Relaxed structures: Sn3Ge4SeTe6

In Sn3Ge4SeTe6, every Ge atom was replaced by Zn, Cd or Pb. Each began in the structure of Sn3Ge4SeTe6, and the atoms and the lattice relaxed within its symmetry.

Sn3Ge4SeTe6 (C2/m), unstable to distortion according to a learned potential, relaxed in PBEsol (VASP):
{"group": "C2/m", "cell": {"a": 13.541, "b": 6.036, "c": 9.501, "beta": 98.22}, "sites": [["Ge", "4i", 0.1442, 0, 0.4257], ["Ge", "4i", 0.212, 0.5, 0.1415], ["Se", "2b", 0, 0.5, 0], ["Sn", "2a", 0, 0, 0], ["Sn", "4i", 0.0664, 0.5, 0.7217], ["Te", "4i", 0.0775, 0, 0.706], ["Te", "4i", 0.1516, 0.5, 0.4269], ["Te", "4i", 0.2155, 0, 0.1424]]}

Sn3Zn4SeTe6 (C2/m), unstable to distortion according to a learned potential, relaxed in PBEsol (VASP):
{"group": "C2/m", "cell": {"a": 13.216, "b": 5.911, "c": 9.212, "beta": 96.81}, "sites": [["Se", "2b", 0, 0.5, 0], ["Sn", "2a", 0, 0, 0], ["Sn", "4i", 0.0641, 0.5, 0.7101], ["Te", "4i", 0.0687, 0, 0.6955], ["Te", "4i", 0.1595, 0.5, 0.4186], ["Te", "4i", 0.2186, 0, 0.1391], ["Zn", "4i", 0.1403, 0, 0.4143], ["Zn", "4i", 0.2006, 0.5, 0.1273]]}

Sn3Cd4SeTe6 (C2/m), relaxed in PBEsol (VASP):
{"group": "C2/m", "cell": {"a": 13.605, "b": 6.059, "c": 9.57, "beta": 97.57}, "sites": [["Cd", "4i", 0.1407, 0, 0.4206], ["Cd", "4i", 0.2067, 0.5, 0.1376], ["Se", "2b", 0, 0.5, 0], ["Sn", "2a", 0, 0, 0], ["Sn", "4i", 0.0664, 0.5, 0.7206], ["Te", "4i", 0.0739, 0, 0.7078], ["Te", "4i", 0.1484, 0.5, 0.4291], ["Te", "4i", 0.2164, 0, 0.1412]]}

Sn3Pb4SeTe6 (C2/m), relaxed in r2SCAN (VASP):
{"group": "C2/m", "cell": {"a": 14.346, "b": 6.434, "c": 10.135, "beta": 98.23}, "sites": [["Pb", "4i", 0.1425, 0, 0.432], ["Pb", "4i", 0.2051, 0.5, 0.1412], ["Se", "2b", 0, 0.5, 0], ["Sn", "2a", 0, 0, 0], ["Sn", "4i", 0.0697, 0.5, 0.7271], ["Te", "4i", 0.0733, 0, 0.7217], ["Te", "4i", 0.1365, 0.5, 0.4364], ["Te", "4i", 0.2134, 0, 0.1416]]}

Sn3Pb4SeTe6 (C2/m), relaxed in PBEsol (VASP):
{"group": "C2/m", "cell": {"a": 14.153, "b": 6.347, "c": 10.0, "beta": 98.22}, "sites": [["Pb", "4i", 0.1431, 0, 0.4318], ["Pb", "4i", 0.2053, 0.5, 0.1433], ["Se", "2b", 0, 0.5, 0], ["Sn", "2a", 0, 0, 0], ["Sn", "4i", 0.0699, 0.5, 0.7289], ["Te", "4i", 0.0734, 0, 0.7214], ["Te", "4i", 0.136, 0.5, 0.4376], ["Te", "4i", 0.2137, 0, 0.141]]}

Sn3Cd4SeTe6 (C2/m), held on the lattice of Sn3Ge4SeTe6, relaxed in r2SCAN (VASP):
{"group": "C2/m", "cell": {"a": 13.842, "b": 6.117, "c": 9.613, "beta": 98.09}, "sites": [["Cd", "4i", 0.1416, 0, 0.4224], ["Cd", "4i", 0.2065, 0.5, 0.1379], ["Se", "2b", 0, 0.5, 0], ["Sn", "2a", 0, 0, 0], ["Sn", "4i", 0.067, 0.5, 0.7215], ["Te", "4i", 0.0728, 0, 0.7081], ["Te", "4i", 0.1477, 0.5, 0.428], ["Te", "4i", 0.2163, 0, 0.1405]]}

Sn3Cd4SeTe6 (C2/m), held on the lattice of Sn3Ge4SeTe6, relaxed in PBEsol (VASP):
{"group": "C2/m", "cell": {"a": 13.538, "b": 6.043, "c": 9.49, "beta": 98.27}, "sites": [["Cd", "4i", 0.1403, 0, 0.4201], ["Cd", "4i", 0.2068, 0.5, 0.1377], ["Se", "2b", 0, 0.5, 0], ["Sn", "2a", 0, 0, 0], ["Sn", "4i", 0.0665, 0.5, 0.7204], ["Te", "4i", 0.0744, 0, 0.7082], ["Te", "4i", 0.1487, 0.5, 0.4299], ["Te", "4i", 0.2164, 0, 0.1414]]}
